Relaxed structures: Zr5Al2Sn

One point defect at a time was put into Zr5Al2Sn: Zr vacancy (14-fold site); Sn-on-Zr antisite (14-fold site). The perfect cell has 32 atoms. Its lattice was held, and the atoms relaxed.

Zr5Al2Sn (Fmmm), relaxed in r2SCAN:
{"group": "Fmmm", "cell": {"a": 10.44, "b": 10.44, "c": 12.556}, "sites": [["Al", "8g", 0.1324, 0, 0], ["Al", "8h", 0, 0.1323, 0.5], ["Sn", "8f", 0.25, 0.25, 0.25], ["Zr", "8e", 0.25, 0.25, 0], ["Zr", "16m", 0, 0.1592, 0.1516], ["Zr", "16n", 0.1588, 0, 0.3483]]}

Zr5Al2Sn (Fmmm), relaxed in PBEsol:
{"group": "Fmmm", "cell": {"a": 10.353, "b": 10.353, "c": 12.379}, "sites": [["Al", "8g", 0.1331, 0, 0], ["Al", "8h", 0, 0.1333, 0.5], ["Sn", "8f", 0.25, 0.25, 0.25], ["Zr", "8e", 0.25, 0.25, 0], ["Zr", "16m", 0, 0.1584, 0.1534], ["Zr", "16n", 0.1589, 0, 0.3469]]}

A neutral Zr vacancy (14-fold site) in Zr5Al2Sn (Fmmm), 32-atom cell, relaxed in r2SCAN:
{"group": "C2/m", "cell": {"a": 10.44, "b": 12.556, "c": 10.44, "beta": 90.0}, "sites": [["Al", "4i", 0.1166, 0.5, 0.7509], ["Al", "4i", 0.1222, 0, 0.2523], ["Al", "4i", 0.2479, 0.5, 0.1188], ["Al", "4i", 0.2499, 0, 0.6171], ["Sn", "4g", 0, 0.2563, 0], ["Sn", "4h", 0, 0.248, 0.5], ["Zr", "2b", 0, 0.5, 0], ["Zr", "2c", 0, 0, 0.5], ["Zr", "2d", 0, 0.5, 0.5], ["Zr", "8j", 0.0878, 0.1488, 0.7549], ["Zr", "8j", 0.0903, 0.3474, 0.2514], ["Zr", "8j", 0.2463, 0.1534, 0.092], ["Zr", "8j", 0.2486, 0.3476, 0.5922]]}

A neutral Zr vacancy (14-fold site) in Zr5Al2Sn (Fmmm), 32-atom cell, relaxed in PBEsol:
{"group": "C2/m", "cell": {"a": 10.353, "b": 12.379, "c": 10.353, "beta": 90.0}, "sites": [["Al", "4i", 0.1158, 0.5, 0.7508], ["Al", "4i", 0.1191, 0, 0.2483], ["Al", "4i", 0.2483, 0, 0.8847], ["Al", "4i", 0.2499, 0.5, 0.3835], ["Sn", "4g", 0, 0.2524, 0], ["Sn", "4h", 0, 0.2494, 0.5], ["Zr", "2b", 0, 0.5, 0], ["Zr", "2c", 0, 0, 0.5], ["Zr", "2d", 0, 0.5, 0.5], ["Zr", "8j", 0.0891, 0.1513, 0.752], ["Zr", "8j", 0.0914, 0.3461, 0.2499], ["Zr", "8j", 0.2492, 0.156, 0.0931], ["Zr", "8j", 0.2497, 0.3468, 0.5927]]}

A neutral Sn-on-Zr antisite (14-fold site) in Zr5Al2Sn (Fmmm), 32-atom cell, relaxed in r2SCAN:
{"group": "C2/m", "cell": {"a": 10.44, "b": 12.556, "c": 10.44, "beta": 90.0}, "sites": [["Al", "4i", 0.117, 0.5, 0.752], ["Al", "4i", 0.1247, 0, 0.258], ["Al", "4i", 0.2409, 0.5, 0.1237], ["Al", "4i", 0.2486, 0, 0.618], ["Sn", "2a", 0, 0, 0], ["Sn", "4g", 0, 0.2634, 0], ["Sn", "4h", 0, 0.2472, 0.5], ["Zr", "2b", 0, 0.5, 0], ["Zr", "2c", 0, 0, 0.5], ["Zr", "2d", 0, 0.5, 0.5], ["Zr", "8j", 0.0873, 0.1499, 0.7558], ["Zr", "8j", 0.0915, 0.3459, 0.2528], ["Zr", "8j", 0.2442, 0.1518, 0.0877], ["Zr", "8j", 0.2478, 0.3481, 0.5903]]}

A neutral Sn-on-Zr antisite (14-fold site) in Zr5Al2Sn (Fmmm), 32-atom cell, relaxed in PBEsol:
{"group": "C2/m", "cell": {"a": 10.353, "b": 12.379, "c": 10.353, "beta": 90.0}, "sites": [["Al", "4i", 0.1153, 0.5, 0.7519], ["Al", "4i", 0.1242, 0, 0.2582], ["Al", "4i", 0.2406, 0.5, 0.1232], ["Al", "4i", 0.2488, 0, 0.617], ["Sn", "2a", 0, 0, 0], ["Sn", "4g", 0, 0.2619, 0], ["Sn", "4h", 0, 0.2473, 0.5], ["Zr", "2b", 0, 0.5, 0], ["Zr", "2c", 0, 0, 0.5], ["Zr", "2d", 0, 0.5, 0.5], ["Zr", "8j", 0.0875, 0.1507, 0.7546], ["Zr", "8j", 0.0921, 0.344, 0.2528], ["Zr", "8j", 0.2453, 0.1528, 0.0879], ["Zr", "8j", 0.2474, 0.3467, 0.5906]]}
